Relaxed structures from a DFT study of Ru on In's site in InSb (F-43m)

They can include metastable forms and reference structures, such as a clean host or a free molecule. Learned potentials proposed many of the starting structures, and made any amorphous part.

A periodic cell (In26RuSb27, charge -1), relaxed in r2SCAN+rVV10:
54
Lattice="9.7811 0 -9.7811 0 9.7811 -9.7811 9.7811 9.7811 0" pbc="T T T"
In 13.009 12.968 -19.498
In 16.368 16.387 -19.527
Sb 18.158 18.164 -18.168
Sb 11.365 11.165 -17.96
Sb 14.678 14.692 -17.949
In 6.591 9.783 -16.367
In 19.527 16.391 -16.365
In 9.841 12.976 -16.322
In 16.303 13.073 -16.302
In 13.061 16.303 -16.287
Sb 11.421 8.132 -14.663
Sb 8.155 11.412 -14.664
Sb 14.667 11.452 -14.673
Sb 11.404 14.691 -14.664
Sb 17.948 14.689 -14.673
Sb 14.673 17.974 -14.67
In 16.286 16.301 -13.05
In 13.016 6.48 -13.015
In 9.79 9.774 -13.037
In 19.508 12.959 -13.009
In 6.529 13.055 -13.027
In 13.046 13.075 -13.032
In 9.823 16.383 -12.985
Sb 11.394 4.811 -11.396
Sb 8.156 8.133 -11.407
Sb 14.662 8.129 -11.423
Sb 17.979 11.12 -11.38
Sb 4.893 11.409 -11.401
Sb 11.412 11.421 -11.411
Sb 8.151 14.706 -11.416
Sb 14.671 14.69 -11.38
Sb 11.17 18.161 -11.192
Ru 9.787 0.187 -9.778
In 9.782 6.481 -9.78
In 6.526 9.773 -9.773
In 13.038 9.77 -9.789
In 16.346 12.95 -9.836
In 9.778 13.067 -9.783
In 12.969 16.394 -9.806
Sb 8.166 4.812 -8.167
Sb 11.407 8.133 -8.154
Sb 14.665 11.406 -8.157
Sb 4.898 8.134 -8.14
Sb 8.15 11.42 -8.15
Sb 11.408 14.7 -8.149
In 3.256 3.278 -6.528
In 6.545 6.481 -6.547
In 3.31 9.776 -6.467
In 9.773 9.77 -6.522
Sb 4.891 4.887 -4.889
Sb 8.139 8.127 -4.901
Sb 11.409 11.408 -4.9
In 6.461 9.768 -3.323
In 3.193 0.001 -3.191

A periodic cell (In26RuSb27, charge -1, net moment 2 μB), relaxed in r2SCAN+rVV10:
54
Lattice="9.7811 0 -9.7811 0 9.7811 -9.7811 9.7811 9.7811 0" pbc="T T T"
In 13.001 13.011 -19.518
In 16.338 16.33 -19.536
Sb 11.252 11.264 -18.084
Sb 18.107 18.024 -18.096
Sb 14.664 14.677 -17.932
In 6.598 9.787 -16.368
In 12.992 9.848 -16.347
In 9.827 13.017 -16.339
In 16.289 13.047 -16.292
In 13.062 16.314 -16.283
In 19.543 16.326 -16.329
Sb 11.42 8.152 -14.69
Sb 8.169 11.417 -14.675
Sb 14.67 11.401 -14.673
Sb 11.416 14.677 -14.676
Sb 17.924 14.68 -14.669
Sb 14.67 17.992 -14.671
In 13.054 13.047 -13.05
In 16.281 16.317 -13.057
In 13.045 6.536 -13.038
In 9.79 9.767 -13.045
In 16.348 9.844 -12.997
In 6.521 13.041 -13.038
In 19.52 13.023 -13.009
In 9.809 16.328 -13.01
Sb 11.419 4.875 -11.419
Sb 8.153 8.138 -11.409
Sb 14.694 8.154 -11.417
Sb 4.884 11.412 -11.393
Sb 11.417 11.411 -11.417
Sb 8.149 14.673 -11.414
Sb 14.674 14.68 -11.411
Sb 18.085 11.273 -11.271
Sb 11.239 18.027 -11.241
In 9.781 6.492 -9.779
In 6.518 9.766 -9.771
In 13.045 9.766 -9.788
In 9.783 13.045 -9.78
In 16.341 13.015 -9.821
In 13.007 16.332 -9.796
Ru 9.773 19.541 -9.786
Sb 11.408 8.138 -8.152
Sb 14.682 11.408 -8.168
Sb 8.142 4.875 -8.142
Sb 4.87 8.155 -8.14
Sb 8.145 11.412 -8.145
Sb 11.418 14.666 -8.143
In 3.268 3.253 -6.518
In 6.522 6.536 -6.517
In 9.773 9.767 -6.515
Sb 4.891 4.89 -4.889
Sb 8.144 8.152 -4.868
Sb 11.393 11.415 -4.885
In 3.187 0.008 -3.188

A periodic cell (In26RuSb27, charge -3), relaxed in r2SCAN+rVV10:
54
Lattice="9.7811 0 -9.7811 0 9.7811 -9.7811 9.7811 9.7811 0" pbc="T T T"
In 12.984 12.995 -19.462
In 16.386 16.342 -19.48
Sb 18.212 18.071 -18.183
Sb 11.26 11.233 -18.066
Sb 14.666 14.685 -17.933
In 19.492 16.332 -16.362
In 16.43 19.517 -16.425
In 12.991 9.868 -16.34
In 9.874 13.001 -16.349
In 16.271 13.051 -16.276
In 13.081 16.313 -16.271
Sb 11.412 8.13 -14.711
Sb 8.164 11.418 -14.701
Sb 14.678 11.381 -14.667
Sb 11.426 14.678 -14.685
Sb 17.911 14.696 -14.666
Sb 14.668 18.04 -14.674
In 9.794 9.768 -13.067
In 13.074 13.048 -13.067
In 16.26 16.323 -13.072
In 13.027 6.54 -13.012
In 16.359 9.856 -12.995
In 6.516 13.022 -13.036
In 19.457 13.006 -13.007
In 9.871 16.325 -12.975
In 12.91 19.52 -12.922
Sb 11.408 4.839 -11.417
Sb 8.148 8.144 -11.411
Sb 14.725 8.132 -11.405
Sb 4.851 11.413 -11.394
Sb 11.419 11.414 -11.419
Sb 8.138 14.682 -11.428
Sb 14.67 14.697 -11.415
Sb 18.083 11.238 -11.281
Sb 11.134 18.076 -11.155
In 16.349 12.996 -9.889
Ru 9.777 0.089 -9.781
In 9.78 6.48 -9.781
In 6.493 9.769 -9.765
In 13.069 9.766 -9.793
In 9.784 13.069 -9.776
In 12.96 16.347 -9.85
Sb 8.142 4.84 -8.154
Sb 11.412 8.141 -8.15
Sb 14.711 11.414 -8.171
Sb 4.841 8.136 -8.148
Sb 8.143 11.414 -8.141
Sb 11.433 14.678 -8.125
In 3.277 3.237 -6.516
In 6.541 6.541 -6.539
In 9.77 9.766 -6.49
Sb 4.893 4.901 -4.886
Sb 11.394 11.423 -4.862
Sb 8.158 8.124 -4.842

A periodic cell (In26RuSb27, charge -3, net moment 2 μB), relaxed in r2SCAN+rVV10:
54
Lattice="9.7811 0 -9.7811 0 9.7811 -9.7811 9.7811 9.7811 0" pbc="T T T"
In 12.998 12.963 -19.482
In 16.375 16.382 -19.457
Sb 18.128 18.171 -18.145
Sb 11.314 11.231 -18.019
Sb 14.665 14.671 -17.955
In 19.454 16.389 -16.386
In 16.359 19.487 -16.359
In 13.028 9.819 -16.315
In 9.862 12.962 -16.329
In 16.281 13.066 -16.28
In 13.052 16.272 -16.293
Sb 11.405 8.127 -14.699
Sb 8.131 11.411 -14.684
Sb 14.669 11.4 -14.673
Sb 11.399 14.671 -14.673
Sb 17.954 14.675 -14.667
Sb 14.676 17.925 -14.671
In 9.788 9.78 -13.063
In 13.069 13.066 -13.054
In 13.016 6.515 -13.017
In 16.317 9.828 -13.026
In 19.481 12.951 -13.002
In 6.539 13.056 -13.012
In 16.297 16.273 -13.046
In 9.887 16.378 -12.969
In 12.984 19.481 -12.988
Sb 11.403 4.821 -11.412
Sb 8.153 8.142 -11.409
Sb 14.696 8.129 -11.411
Sb 4.866 11.409 -11.426
Sb 11.415 11.421 -11.414
Sb 8.151 14.736 -11.411
Sb 14.682 14.676 -11.38
Sb 18.041 11.205 -11.305
Sb 11.197 18.168 -11.22
In 16.352 12.955 -9.856
In 12.958 16.391 -9.885
Ru 9.794 0.132 -9.772
In 9.782 6.474 -9.779
In 6.498 9.782 -9.776
In 13.067 9.779 -9.786
In 9.781 13.085 -9.781
Sb 4.867 8.128 -8.155
Sb 11.411 8.14 -8.152
Sb 11.41 14.736 -8.152
Sb 8.156 4.822 -8.149
Sb 8.147 11.421 -8.147
Sb 14.687 11.414 -8.135
In 6.546 6.516 -6.541
In 9.776 9.777 -6.497
In 13.022 13.061 -6.541
Sb 4.891 4.894 -4.889
Sb 8.153 8.13 -4.862
Sb 11.429 11.411 -4.878

A periodic cell (In26RuSb27, charge -2, net moment 1 μB), relaxed in r2SCAN+rVV10:
54
Lattice="9.7811 0 -9.7811 0 9.7811 -9.7811 9.7811 9.7811 0" pbc="T T T"
In 13.009 12.981 -19.472
In 16.373 16.37 -19.505
Sb 18.182 18.117 -18.182
Sb 11.328 11.22 -17.996
Sb 14.673 14.698 -17.939
In 19.504 16.369 -16.369
In 16.406 19.549 -16.399
In 13.046 9.809 -16.292
In 9.869 12.992 -16.319
In 16.287 13.067 -16.29
In 13.07 16.318 -16.278
Sb 11.42 8.124 -14.683
Sb 8.165 11.415 -14.676
Sb 14.668 11.419 -14.673
Sb 11.417 14.697 -14.667
Sb 17.932 14.698 -14.671
Sb 14.672 18.017 -14.671
In 16.293 9.809 -13.054
In 16.272 16.317 -13.062
In 13.017 6.492 -13.013
In 9.796 9.767 -13.049
In 6.528 13.04 -13.027
In 19.474 12.978 -13.013
In 13.059 13.067 -13.046
In 9.844 16.366 -12.979
In 12.939 19.549 -12.943
Sb 11.402 4.807 -11.406
Sb 8.157 8.134 -11.406
Sb 14.685 8.126 -11.423
Sb 4.878 11.41 -11.395
Sb 11.415 11.42 -11.414
Sb 8.145 14.701 -11.42
Sb 14.672 14.697 -11.395
Sb 18.023 11.186 -11.338
Sb 11.153 18.118 -11.172
In 16.345 12.968 -9.868
Ru 9.79 0.149 -9.773
In 9.781 6.463 -9.782
In 6.515 9.767 -9.768
In 13.049 9.762 -9.795
In 9.781 13.073 -9.78
In 12.964 16.374 -9.831
Sb 8.157 4.809 -8.158
Sb 11.402 8.131 -8.159
Sb 14.682 11.407 -8.168
Sb 4.877 8.129 -8.143
Sb 8.146 11.421 -8.147
Sb 11.419 14.694 -8.138
In 6.545 6.495 -6.547
In 9.767 9.764 -6.512
In 13.041 13.037 -6.527
Sb 4.891 4.885 -4.89
Sb 8.14 8.124 -4.879
Sb 11.396 11.413 -4.886

A periodic cell (In26RuSb27, charge -2, net moment 3 μB), relaxed in r2SCAN+rVV10 with forces of up to 0.10 eV/Å left:
54
Lattice="9.7811 0 -9.7811 0 9.7811 -9.7811 9.7811 9.7811 0" pbc="T T T"
In 12.986 12.976 -19.514
In 16.34 16.355 -19.493
Sb 11.24 11.245 -18.105
Sb 14.657 14.655 -17.954
Sb 18.036 18.084 -18.039
In 12.988 9.856 -16.36
In 9.835 12.977 -16.356
In 16.287 13.059 -16.285
In 13.043 16.275 -16.301
In 19.494 16.357 -16.341
In 16.322 19.534 -16.319
Sb 11.412 8.156 -14.699
Sb 8.145 11.421 -14.676
Sb 14.67 11.4 -14.673
Sb 11.391 14.657 -14.685
Sb 17.952 14.659 -14.658
Sb 14.673 17.913 -14.672
In 9.784 9.779 -13.054
In 13.057 13.057 -13.056
In 13.038 6.544 -13.039
In 16.354 9.857 -12.983
In 19.512 12.977 -12.985
In 6.544 13.07 -13.02
In 16.305 16.278 -13.04
In 9.855 16.357 -12.999
In 13.026 19.533 -13.022
Sb 11.422 4.866 -11.425
Sb 8.156 8.142 -11.408
Sb 14.693 8.154 -11.412
Sb 4.889 11.42 -11.418
Sb 11.413 11.418 -11.414
Sb 8.162 14.723 -11.402
Sb 14.687 14.658 -11.392
Sb 11.309 18.085 -11.303
Sb 18.095 11.251 -11.241
In 9.781 6.48 -9.78
In 6.511 9.778 -9.777
In 13.052 9.777 -9.781
In 16.354 12.98 -9.822
In 9.782 13.066 -9.779
In 13.006 16.355 -9.847
Ru 9.776 19.493 -9.785
Sb 11.405 8.14 -8.153
Sb 11.403 14.722 -8.16
Sb 8.139 4.867 -8.135
Sb 4.87 8.154 -8.149
Sb 8.148 11.419 -8.146
Sb 14.671 11.419 -8.141
In 6.528 6.545 -6.517
In 9.779 9.779 -6.504
In 13.022 13.069 -6.536
Sb 4.891 4.897 -4.889
Sb 8.151 8.157 -4.859
Sb 11.418 11.42 -4.884

A periodic cell (In26RuSb27, net moment 1 μB), relaxed in r2SCAN+rVV10:
54
Lattice="9.7811 0 -9.7811 0 9.7811 -9.7811 9.7811 9.7811 0" pbc="T T T"
Sb 18.076 18.104 -18.087
Sb 11.3 11.209 -18.038
Sb 14.673 14.679 -17.94
In 9.774 6.585 -16.329
In 13.05 9.803 -16.293
In 9.812 12.993 -16.32
In 16.307 13.057 -16.309
In 13.052 16.301 -16.293
Sb 11.426 8.153 -14.662
Sb 14.668 11.447 -14.672
Sb 11.409 14.678 -14.667
Sb 17.937 14.676 -14.674
Sb 14.675 17.946 -14.668
Sb 8.162 11.413 -14.65
In 16.287 9.797 -13.056
In 9.788 9.769 -13.027
In 13.036 13.059 -13.03
In 16.295 16.298 -13.042
Sb 11.405 4.845 -11.403
Sb 8.159 8.13 -11.407
Sb 14.658 8.149 -11.427
Sb 4.912 11.41 -11.399
Sb 11.408 11.416 -11.408
Sb 8.16 14.699 -11.405
Sb 14.669 14.677 -11.395
Sb 18.039 11.195 -11.309
Sb 11.255 18.103 -11.269
Ru 9.779 0.024 -9.783
In 9.783 6.489 -9.78
In 3.227 6.588 -9.778
In 16.331 6.581 -9.775
In 6.539 9.767 -9.776
In 13.025 9.765 -9.788
In 3.238 12.99 -9.754
In 16.33 12.986 -9.793
In 9.779 13.053 -9.781
Sb 8.162 4.845 -8.155
Sb 11.406 8.13 -8.154
Sb 8.152 11.416 -8.153
Sb 14.647 11.405 -8.16
Sb 11.401 14.695 -8.157
Sb 4.903 8.154 -8.135
In 6.551 0.039 -6.544
In 3.253 3.287 -6.529
In 6.532 6.496 -6.528
In 9.773 9.766 -6.534
Sb 4.891 4.885 -4.889
Sb 8.136 8.149 -4.9
Sb 11.402 11.408 -4.914
In 3.251 6.496 -3.251
In 3.236 0.038 -3.232
In 6.534 3.287 -3.246
In 9.794 6.579 -3.235
In 9.764 12.99 -3.237

A periodic cell (In63RuSb64, charge -1), relaxed in r2SCAN+rVV10 with forces of up to 0.10 eV/Å left:
128
Lattice="-13.0415 0 13.0415 0 13.0415 13.0415 -13.0415 13.0415 0" pbc="T T T"
In -3.169 0.002 3.173
In -6.514 9.765 3.251
In -9.715 13.046 3.331
Sb -4.889 4.88 4.886
Sb -8.152 8.146 4.89
Sb -11.396 11.4 4.888
Sb -14.659 14.669 4.89
In -6.523 6.512 6.519
In -16.298 9.789 6.511
In -9.79 9.765 6.529
In -3.256 9.762 6.505
In -19.562 13.038 6.521
In -13.025 13.033 6.511
In -6.522 13.032 6.519
In -16.293 16.3 6.519
Sb -4.893 8.146 8.148
Sb -8.151 11.399 8.148
Sb -8.155 4.881 8.153
Sb -11.411 8.124 8.163
Sb -14.66 11.411 8.153
Sb -17.931 14.672 8.157
Sb -11.408 14.675 8.151
Sb -14.669 17.942 8.152
In -9.811 6.469 9.806
In -19.575 9.789 9.788
In -13.044 9.764 9.784
In -6.534 9.763 9.786
In -16.298 13.036 9.786
In -9.778 13.039 9.777
In -19.569 16.298 9.795
In -13.034 16.311 9.783
In -16.29 19.58 9.793
In -9.871 0.002 9.87
Sb -11.429 4.809 11.428
Sb -14.666 8.127 11.418
Sb -8.168 8.123 11.409
Sb -17.93 11.411 11.423
Sb -11.41 11.404 11.409
Sb -4.892 11.398 11.391
Sb -21.2 14.668 11.429
Sb -14.67 14.679 11.414
Sb -8.152 14.674 11.407
Sb -17.931 17.941 11.414
Sb -11.415 17.953 11.415
Sb -14.671 21.231 11.409
Ru -13.047 0.228 13.036
In -13.043 6.47 13.04
In -16.299 9.764 13.04
In -9.786 9.764 13.043
In -13.042 13.037 13.041
In -6.513 13.031 13.024
In -16.3 16.311 13.049
In -9.783 16.311 13.034
In -13.042 19.603 13.041
In -3.173 9.892 13.064
In -19.573 13.034 13.058
In -22.881 16.204 13.105
In -19.556 19.571 13.058
Sb -14.427 24.705 14.429
Sb -17.892 21.246 14.649
Sb -14.655 4.809 14.654
Sb -17.921 8.125 14.673
Sb -11.418 8.125 14.665
Sb -21.198 11.403 14.689
Sb -14.674 11.404 14.673
Sb -8.155 11.41 14.661
Sb -24.485 14.403 14.655
Sb -17.932 14.675 14.675
Sb -11.414 14.679 14.669
Sb -4.888 14.663 14.66
Sb -21.213 17.91 14.667
Sb -8.152 17.942 14.669
Sb -14.668 17.953 14.668
Sb -11.414 21.234 14.673
In -13.075 22.931 16.22
In -16.277 6.469 16.272
In -13.04 9.764 16.297
In -6.506 9.793 16.297
In -16.306 13.039 16.305
In -9.786 13.037 16.297
In -26.025 16.21 16.255
In -19.554 16.315 16.311
In -13.049 16.311 16.3
In -6.518 16.298 16.287
In -22.813 19.56 16.311
In -16.297 19.595 16.299
In -9.797 19.58 16.286
Sb -14.673 8.122 17.916
Sb -17.935 11.399 17.931
Sb -11.421 11.41 17.929
Sb -14.675 14.675 17.931
Sb -8.152 14.671 17.928
Sb -24.455 17.911 17.915
Sb -11.415 17.942 17.93
Sb -17.921 17.958 17.926
Sb -21.185 21.211 17.936
Sb -14.652 21.242 17.899
Sb -17.889 24.481 17.892
Sb -21.156 14.697 17.97
In -9.782 9.793 19.574
In -13.058 13.032 19.57
In -22.813 16.316 19.573
In -16.308 16.313 19.556
In -9.793 16.3 19.561
In -26.065 19.571 19.569
In -19.56 19.573 19.565
In -13.063 19.567 19.558
Sb -14.69 11.395 21.189
Sb -17.968 14.693 21.156
Sb -11.42 14.665 21.191
Sb -14.668 17.907 21.214
Sb -21.197 17.958 21.205
Sb -24.469 21.243 21.229
Sb -17.934 21.207 21.193
Sb -21.232 24.481 21.236
In -16.372 13.041 22.749
In -19.566 16.312 22.818
In -22.823 19.594 22.83
In -16.309 19.553 22.817
In -13.013 9.887 22.902
In -13.095 16.205 22.867
Sb -14.642 14.409 24.466
Sb -17.906 17.902 24.459
Sb -21.228 21.243 24.477
Sb -24.7 24.703 24.692
In -16.246 16.197 26.027
In -19.565 19.565 26.062
In -22.911 22.933 26.055

A periodic cell (In63RuSb64, net moment 1 μB), relaxed in r2SCAN+rVV10:
128
Lattice="-13.0415 0 13.0415 0 13.0415 13.0415 -13.0415 13.0415 0" pbc="T T T"
In -3.208 0.023 3.211
In -3.247 6.492 3.246
In -13.05 9.853 3.218
In -13.014 16.234 3.219
In -9.791 6.538 3.251
In -6.515 9.771 3.262
Sb -4.888 4.881 4.886
Sb -8.149 8.145 4.891
Sb -11.395 11.412 4.891
Sb -14.659 14.669 4.898
In -6.519 0.008 6.521
In -6.522 6.511 6.519
In -16.296 9.789 6.522
In -9.781 9.77 6.524
In -3.263 9.77 6.513
In -13.028 13.031 6.524
In -6.522 13.043 6.519
In -16.295 16.308 6.525
Sb -4.893 8.145 8.147
Sb -8.153 11.408 8.147
Sb -8.154 4.881 8.152
Sb -11.409 8.139 8.158
Sb -14.661 11.409 8.159
Sb -17.924 14.67 8.158
Sb -11.408 14.674 8.154
Sb -14.665 17.941 8.157
In -9.831 0.023 9.831
In -9.795 6.492 9.791
In -3.252 6.538 9.788
In -19.563 9.789 9.789
In -13.041 9.768 9.787
In -6.529 9.77 9.776
In -16.292 13.037 9.788
In -9.781 13.037 9.781
In -19.557 16.307 9.787
In -13.035 16.306 9.785
Sb -11.42 4.843 11.419
Sb -14.665 8.135 11.417
Sb -8.16 8.138 11.409
Sb -17.921 11.41 11.42
Sb -11.411 11.406 11.411
Sb -4.894 11.412 11.392
Sb -21.184 14.668 11.423
Sb -14.666 14.677 11.414
Sb -8.155 14.674 11.408
Sb -17.924 17.941 11.416
Sb -11.415 17.945 11.417
Sb -14.668 21.22 11.412
Ru -13.044 0.054 13.039
In -13.041 6.488 13.04
In -16.294 9.768 13.042
In -9.788 9.769 13.041
In -22.87 9.856 13.04
In -3.211 9.857 13.042
In -13.04 13.038 13.041
In -6.526 13.031 13.028
In -3.217 16.23 13.017
In -16.296 16.306 13.046
In -9.784 16.307 13.037
In -19.561 19.567 13.049
In -13.041 19.587 13.041
In -19.555 13.031 13.054
In -22.867 16.23 13.066
Sb -14.498 24.63 14.507
Sb -24.554 14.457 14.575
Sb -14.662 4.842 14.663
Sb -17.923 8.139 14.674
Sb -11.417 8.134 14.665
Sb -21.189 11.414 14.689
Sb -14.67 11.406 14.672
Sb -8.159 11.409 14.663
Sb -17.927 14.674 14.674
Sb -11.414 14.677 14.667
Sb -4.898 14.667 14.661
Sb -21.214 17.906 14.669
Sb -14.665 17.945 14.668
Sb -8.156 17.942 14.667
Sb -17.904 21.23 14.661
Sb -11.415 21.223 14.671
In -13.041 9.768 16.295
In -6.516 9.793 16.297
In -16.301 13.038 16.302
In -9.789 13.038 16.294
In -22.814 13.06 16.311
In -19.553 16.309 16.306
In -13.045 16.306 16.299
In -6.526 16.307 16.293
In -22.818 19.561 16.304
In -16.293 19.581 16.296
Sb -14.673 8.138 17.923
Sb -17.932 11.408 17.931
Sb -11.42 11.409 17.924
Sb -21.185 14.687 17.938
Sb -14.674 14.675 17.929
Sb -8.156 14.67 17.925
Sb -24.45 17.908 17.913
Sb -11.416 17.943 17.926
Sb -17.924 17.952 17.929
Sb -21.187 21.202 17.934
Sb -14.662 21.227 17.911
Sb -17.901 24.467 17.907
In -9.783 9.792 19.564
In -13.054 13.032 19.558
In -22.815 16.308 19.572
In -16.302 16.308 19.558
In -9.788 16.307 19.555
In -26.073 19.566 19.561
In -19.559 19.571 19.564
In -13.052 19.566 19.563
Sb -14.688 11.411 21.189
Sb -17.939 14.685 21.184
Sb -11.42 14.669 21.184
Sb -14.668 17.909 21.214
Sb -21.193 17.952 21.202
Sb -24.46 21.226 21.217
Sb -17.932 21.2 21.195
Sb -21.216 24.467 21.221
In -16.312 13.059 22.81
In -19.565 16.308 22.823
In -22.826 19.582 22.833
In -16.302 19.556 22.823
In -13.034 9.855 22.867
In -13.066 16.233 22.861
Sb -14.571 14.462 24.546
Sb -17.908 17.907 24.457
Sb -21.216 21.23 24.466
Sb -24.62 24.631 24.624
In -19.561 19.566 26.073

A periodic cell (In63RuSb64, charge -1), relaxed in r2SCAN+rVV10:
128
Lattice="-13.0415 0 13.0415 0 13.0415 13.0415 -13.0415 13.0415 0" pbc="T T T"
In -3.245 6.475 3.245
In -13.062 9.854 3.207
In -6.513 9.76 3.252
Sb -4.889 4.87 4.889
Sb -8.15 8.142 4.892
Sb -11.399 11.408 4.89
Sb -14.661 14.667 4.883
In -6.519 0.001 6.522
In -6.522 6.501 6.52
In -16.305 9.793 6.511
In -9.789 9.759 6.531
In -3.254 9.76 6.509
In -13.034 13.038 6.516
In -6.522 13.024 6.519
In -16.291 16.291 6.524
Sb -4.894 8.142 8.146
Sb -8.154 4.87 8.152
Sb -11.414 8.124 8.162
Sb -14.665 11.407 8.154
Sb -8.154 11.4 8.154
Sb -17.926 14.667 8.159
Sb -11.409 14.677 8.152
Sb -14.668 17.939 8.153
In -9.795 6.476 9.797
In -3.253 6.532 9.787
In -13.046 9.765 9.786
In -6.529 9.762 9.788
In -16.296 13.034 9.79
In -9.784 13.041 9.782
In -19.562 16.293 9.794
In -13.036 16.312 9.786
Sb -11.419 4.833 11.419
Sb -14.669 8.125 11.414
Sb -8.16 8.127 11.412
Sb -17.932 11.407 11.42
Sb -11.412 11.401 11.411
Sb -4.886 11.41 11.396
Sb -21.202 14.67 11.421
Sb -14.669 14.678 11.415
Sb -8.152 14.674 11.408
Sb -17.929 17.94 11.414
Sb -11.412 17.954 11.411
Sb -14.672 21.224 11.412
In -13.042 6.479 13.042
In -16.298 9.765 13.038
In -9.785 9.765 13.045
In -22.892 9.87 13.023
In -19.571 13.039 13.05
In -13.042 13.038 13.041
In -6.514 13.037 13.033
In -16.299 16.312 13.049
In -9.786 16.31 13.033
In -13.042 19.594 13.042
Ru -13.06 0.051 13.058
In -3.204 9.857 13.062
In -22.859 16.244 13.09
In -19.549 19.572 13.055
Sb -24.581 14.5 14.534
Sb -14.498 24.631 14.502
Sb -14.663 4.833 14.663
Sb -17.921 8.125 14.669
Sb -11.414 8.126 14.668
Sb -21.196 11.41 14.686
Sb -14.671 11.401 14.671
Sb -8.152 11.406 14.664
Sb -17.932 14.676 14.673
Sb -11.414 14.676 14.668
Sb -4.879 14.666 14.659
Sb -21.196 17.925 14.668
Sb -8.153 17.936 14.666
Sb -14.671 17.954 14.671
Sb -17.908 21.234 14.656
Sb -11.412 21.224 14.671
In -16.245 26.067 16.248
In -13.037 9.765 16.297
In -16.302 13.041 16.298
In -9.788 13.033 16.294
In -22.84 13.065 16.288
In -26.037 16.24 16.264
In -19.555 16.319 16.305
In -13.049 16.31 16.296
In -6.52 16.29 16.288
In -22.81 19.557 16.313
In -16.299 19.601 16.297
In -9.789 19.572 16.291
In -19.549 22.834 16.305
Sb -14.668 8.125 17.921
Sb -17.929 11.4 17.926
Sb -11.418 11.406 17.93
Sb -21.19 14.683 17.932
Sb -14.674 14.674 17.928
Sb -8.154 14.664 17.924
Sb -24.453 17.923 17.926
Sb -11.414 17.937 17.927
Sb -17.927 17.96 17.924
Sb -21.193 21.212 17.934
Sb -14.657 21.233 17.909
Sb -17.911 24.474 17.913
In -13.053 19.571 19.547
In -13.05 13.037 19.567
In -22.818 16.318 19.571
In -16.306 16.317 19.551
In -9.791 16.29 19.556
In -26.067 19.573 19.577
In -19.562 19.582 19.562
In -22.82 22.836 19.577
Sb -14.686 11.408 21.193
Sb -17.934 14.683 21.186
Sb -11.42 14.668 21.196
Sb -14.669 17.926 21.191
Sb -21.199 17.962 21.2
Sb -24.469 21.242 21.224
Sb -17.934 21.21 21.195
Sb -21.213 24.478 21.215
In -16.286 13.064 22.834
In -19.57 16.317 22.818
In -22.827 19.604 22.829
In -16.312 19.555 22.811
In -19.577 22.834 22.822
In -13.023 9.868 22.889
In -13.085 16.247 22.85
In -22.88 26.07 22.879
Sb -17.925 17.921 24.455
Sb -21.224 21.242 24.474
Sb -14.529 14.501 24.569
Sb -24.639 24.666 24.635
In -16.259 16.236 26.033
In -19.576 19.571 26.069
